Relaxed structures: Ni9Zn2Sb

In Ni9Zn2Sb, one Sb atom in 4 was replaced by P, As or Pb. All runs used one cell of 48 atoms, in which the atoms and the lattice relaxed.

Ni9Zn2Sb (P4/mmm), spin-polarized, relaxed in r2SCAN+rVV10:
{"group": "P4/mmm", "cell": {"a": 3.599, "c": 10.57}, "sites": [["Ni", "1a", 0, 0, 0], ["Ni", "2e", 0, 0.5, 0.5], ["Ni", "2g", 0, 0, 0.3376], ["Ni", "4i", 0, 0.5, 0.177], ["Sb", "1c", 0.5, 0.5, 0], ["Zn", "2h", 0.5, 0.5, 0.3399]]}

P substituting for Sb in Ni9Zn2Sb (P4/mmm), 1 in 4, spin-polarized, relaxed in r2SCAN:
{"group": "I4/mmm", "cell": {"a": 7.155, "c": 21.3}, "sites": [["Ni", "8h", 0.2355, 0.2355, 0.5], ["Ni", "16m", 0.2492, 0.2492, 0.3321], ["Ni", "16n", 0, 0.2423, 0.4134], ["Ni", "16n", 0, 0.251, 0.0867], ["Ni", "16n", 0, 0.2511, 0.2496], ["P", "2b", 0, 0, 0.5], ["Sb", "2a", 0, 0, 0], ["Sb", "4c", 0, 0.5, 0], ["Zn", "4e", 0, 0, 0.169], ["Zn", "4e", 0, 0, 0.3292], ["Zn", "8g", 0, 0.5, 0.1683]]}

P substituting for Sb in Ni9Zn2Sb (P4/mmm), 1 in 4, spin-polarized, relaxed in PBEsol:
{"group": "I4/mmm", "cell": {"a": 7.129, "c": 21.239}, "sites": [["Ni", "8h", 0.2352, 0.2352, 0.5], ["Ni", "16m", 0.2493, 0.2493, 0.332], ["Ni", "16n", 0, 0.2427, 0.4136], ["Ni", "16n", 0, 0.2509, 0.2496], ["Ni", "16n", 0, 0.251, 0.0865], ["P", "2b", 0, 0, 0.5], ["Sb", "2a", 0, 0, 0], ["Sb", "4c", 0, 0.5, 0], ["Zn", "4e", 0, 0, 0.1689], ["Zn", "4e", 0, 0, 0.3294], ["Zn", "8g", 0, 0.5, 0.1683]]}

P substituting for Sb in Ni9Zn2Sb (P4/mmm), 1 in 4, spin-polarized, relaxed in r2SCAN+rVV10:
{"group": "I4/mmm", "cell": {"a": 7.13, "c": 21.212}, "sites": [["Ni", "8h", 0.2361, 0.2361, 0.5], ["Ni", "16m", 0.2492, 0.2492, 0.3321], ["Ni", "16n", 0, 0.2424, 0.4135], ["Ni", "16n", 0, 0.251, 0.0868], ["Ni", "16n", 0, 0.2511, 0.2496], ["P", "2b", 0, 0, 0.5], ["Sb", "2a", 0, 0, 0], ["Sb", "4c", 0, 0.5, 0], ["Zn", "4e", 0, 0, 0.169], ["Zn", "4e", 0, 0, 0.3292], ["Zn", "8g", 0, 0.5, 0.1683]]}

As substituting for Sb in Ni9Zn2Sb (P4/mmm), 1 in 4, spin-polarized, relaxed in r2SCAN:
{"group": "I4/mmm", "cell": {"a": 7.181, "c": 21.268}, "sites": [["As", "2a", 0, 0, 0], ["Ni", "8h", 0.2432, 0.2432, 0], ["Ni", "16m", 0.2493, 0.2493, 0.1682], ["Ni", "16n", 0, 0.2455, 0.0872], ["Ni", "16n", 0, 0.2507, 0.2503], ["Ni", "16n", 0, 0.2507, 0.4125], ["Sb", "2b", 0, 0, 0.5], ["Sb", "4c", 0, 0.5, 0], ["Zn", "4e", 0, 0, 0.1704], ["Zn", "4e", 0, 0, 0.3306], ["Zn", "8g", 0, 0.5, 0.1689]]}

As substituting for Sb in Ni9Zn2Sb (P4/mmm), 1 in 4, spin-polarized, relaxed in PBEsol:
{"group": "I4/mmm", "cell": {"a": 7.157, "c": 21.194}, "sites": [["As", "2a", 0, 0, 0], ["Ni", "8h", 0.2431, 0.2431, 0], ["Ni", "16m", 0.2493, 0.2493, 0.1683], ["Ni", "16n", 0, 0.2455, 0.0869], ["Ni", "16n", 0, 0.2506, 0.2503], ["Ni", "16n", 0, 0.2506, 0.4127], ["Sb", "2b", 0, 0, 0.5], ["Sb", "4c", 0, 0.5, 0], ["Zn", "4e", 0, 0, 0.1702], ["Zn", "4e", 0, 0, 0.3307], ["Zn", "8g", 0, 0.5, 0.1689]]}

As substituting for Sb in Ni9Zn2Sb (P4/mmm), 1 in 4, spin-polarized, relaxed in r2SCAN+rVV10:
{"group": "I4/mmm", "cell": {"a": 7.156, "c": 21.183}, "sites": [["As", "2b", 0, 0, 0.5], ["Ni", "8h", 0.2433, 0.2433, 0.5], ["Ni", "16m", 0.2493, 0.2493, 0.3318], ["Ni", "16n", 0, 0.2455, 0.4128], ["Ni", "16n", 0, 0.2507, 0.0875], ["Ni", "16n", 0, 0.2507, 0.2497], ["Sb", "2a", 0, 0, 0], ["Sb", "4c", 0, 0.5, 0], ["Zn", "4e", 0, 0, 0.1694], ["Zn", "4e", 0, 0, 0.3296], ["Zn", "8g", 0, 0.5, 0.1689]]}

Pb substituting for Sb in Ni9Zn2Sb (P4/mmm), 1 in 4, spin-polarized, relaxed in r2SCAN:
{"group": "I4/mmm", "cell": {"a": 7.242, "c": 21.246}, "sites": [["Ni", "8h", 0.2459, 0.2459, 0.5], ["Ni", "16m", 0.2495, 0.2495, 0.3308], ["Ni", "16n", 0, 0.2492, 0.2497], ["Ni", "16n", 0, 0.2495, 0.4109], ["Ni", "16n", 0, 0.2538, 0.0898], ["Pb", "2a", 0, 0, 0], ["Sb", "2b", 0, 0, 0.5], ["Sb", "4c", 0, 0.5, 0], ["Zn", "4e", 0, 0, 0.1694], ["Zn", "4e", 0, 0, 0.3298], ["Zn", "8g", 0, 0.5, 0.1708]]}

Pb substituting for Sb in Ni9Zn2Sb (P4/mmm), 1 in 4, spin-polarized, relaxed in PBEsol:
{"group": "I4/mmm", "cell": {"a": 7.216, "c": 21.176}, "sites": [["Ni", "8h", 0.2461, 0.2461, 0.5], ["Ni", "16m", 0.2495, 0.2495, 0.3307], ["Ni", "16n", 0, 0.2493, 0.2497], ["Ni", "16n", 0, 0.2495, 0.4112], ["Ni", "16n", 0, 0.2537, 0.0895], ["Pb", "2a", 0, 0, 0], ["Sb", "2b", 0, 0, 0.5], ["Sb", "4c", 0, 0.5, 0], ["Zn", "4e", 0, 0, 0.1693], ["Zn", "4e", 0, 0, 0.3299], ["Zn", "8g", 0, 0.5, 0.1706]]}

Pb substituting for Sb in Ni9Zn2Sb (P4/mmm), 1 in 4, spin-polarized, relaxed in r2SCAN+rVV10:
{"group": "I4/mmm", "cell": {"a": 7.216, "c": 21.158}, "sites": [["Ni", "8h", 0.2461, 0.2461, 0.5], ["Ni", "16m", 0.2495, 0.2495, 0.3308], ["Ni", "16n", 0, 0.2492, 0.2497], ["Ni", "16n", 0, 0.2495, 0.4109], ["Ni", "16n", 0, 0.2537, 0.0898], ["Pb", "2a", 0, 0, 0], ["Sb", "2b", 0, 0, 0.5], ["Sb", "4c", 0, 0.5, 0], ["Zn", "4e", 0, 0, 0.1694], ["Zn", "4e", 0, 0, 0.3298], ["Zn", "8g", 0, 0.5, 0.1708]]}
